Orthorhombic MnNiSnO4 from first principles

The starting structure is that of Mn2GeO4 (Imma), with the Mn on one of its sites replaced by Ni, and Ge replaced by Sn.

VASP relaxed the atoms and the lattice in PBE+U, with PBE PAW potentials (O, Mn_pv, Ni_pv, Sn_d), a 520 eV cutoff, Gaussian smearing of 0.05 eV, U = 3.9 eV on Mn d, U = 6.2 eV on Ni d and 4×4×4 k-points along the computed cell's own vectors. r2SCAN was run once at that geometry, with no U, from the same starting spins. The spins are collinear and spin–orbit coupling is left out, so no moment has an orbital part. An atom's moment is the part within a sphere round it, so the atoms' moments needn't add up to the cell's. In a test, such moments on V to Ni lay typically 0.2 to 0.4 μB from measured ordered moments. In a test, a search of spin orders like the one below ended with antiparallel spins for three in four known antiferromagnets, and with parallel ones for seven in eight ferromagnets.

Computing times, on virtual CPUs of a shared server
Method | k-points | Work | Runs | Total CPU time
PBE+U (VASP) | 4×4×4 | 1 cell of 28 atoms, relaxed | 7 | 11 h
r2SCAN (VASP) | 4×4×4 | 1 cell of 28 atoms, fixed geometry | 1 | 3 h
A total includes any relaxation, mostly from another method's geometry, and further runs for band edges, spin states, other properties or references, whose cells and meshes can differ.

In a metal, r2SCAN tends to overstate moments. The PBE+U formation energy is against the pure elements, each relaxed by the same method but with no U on Mn or Ni. It includes the fitted corrections of Wang et al. (2021) that the Materials Project uses: −0.687 eV for each O, −1.668 eV for each Mn and −2.541 eV for each Ni. In a test on known compounds, such values lay typically 0.05 eV per atom from measured enthalpies, and over 0.18 in one case of ten. It doesn't show whether the crystal is stable against other compounds.

The crystal is orthorhombic (Imma). Its 28-atom cell in JSON:
{"lattice_angstrom": [[-3.1328, 6.2646, 4.4039], [3.1328, -6.2646, 4.4039], [3.1328, 6.2646, -4.4039]], "species": ["O", "O", "O", "O", "O", "O", "O", "O", "O", "O", "O", "O", "O", "O", "O", "O", "Mn", "Mn", "Mn", "Mn", "Ni", "Ni", "Ni", "Ni", "Sn", "Sn", "Sn", "Sn"], "fractional": [[0.3861, 0.7728, 0.1381], [0.6139, 0.7521, 0.3867], [0.1346, 0.2479, 0.3619], [0.8654, 0.2272, 0.1133], [0.6139, 0.2272, 0.8619], [0.3861, 0.2479, 0.6133], [0.8654, 0.7521, 0.6381], [0.1346, 0.7728, 0.8867], [0.2648, 0.7519, 0.5128], [0.7352, 0.2481, 0.4872], [0.7391, 0.7519, 0.9872], [0.2609, 0.2481, 0.0128], [0.4851, 0.2351, 0.25], [0.5149, 0.7649, 0.75], [0.0098, 0.2598, 0.75], [0.9902, 0.7402, 0.25], [0.0, 0.0, 0.0], [0.5, 0.0, 0.5], [0.2413, 0.9913, 0.25], [0.7587, 0.0087, 0.75], [0.383, 0.5, 0.383], [0.617, 0.0, 0.117], [0.383, 0.0, 0.883], [0.617, 0.5, 0.617], [0.728, 0.6143, 0.1137], [0.272, 0.3857, 0.8863], [0.0006, 0.6143, 0.3863], [0.9994, 0.3857, 0.6137]]}

Spin moments in μB, in the same order of atoms:
PBE+U: −0.02 0.03 0.03 −0.02 −0.02 0.03 0.03 −0.02 0.00 0.00 0.00 0.00 −0.02 −0.02 0.01 0.01 4.57 4.57 −4.57 −4.57 1.78 −1.78 −1.78 1.78 0.00 0.00 0.00 0.00
r2SCAN: 0.03 −0.04 −0.04 0.03 0.03 −0.04 −0.04 0.03 −0.01 −0.01 −0.01 −0.01 0.04 0.04 0.00 0.00 −4.44 −4.44 4.45 4.45 −1.65 1.65 1.65 −1.65 0.00 0.00 0.00 0.00

Net spin moment of the 28-atom cell: PBE+U gives 0.00 μB, r2SCAN gives 0.06 μB
Formation energy: PBE+U gives −1.745 eV/atom
Volume: PBE+U gives 12.35 Å³ per atom

In PBE+U the state given has antiparallel spins that cancel, and no gap or one of under 0.1 eV. Its spins started with sizes of 5 μB on Mn and 3 μB on Ni. The crystal was first relaxed from a start with parallel spins, and two other patterns of signs were then tried at that geometry. The lower lay 24 meV per atom of Mn or Ni below the first state, so it was relaxed in its turn and is the one given. The first had parallel spins, with a net moment of 27.97 μB for this cell. An order that wasn't tried may lie lower. The relaxation kept the symmetry of the atoms and their starting spins. Any distortions of under 0.02 Å were then averaged out.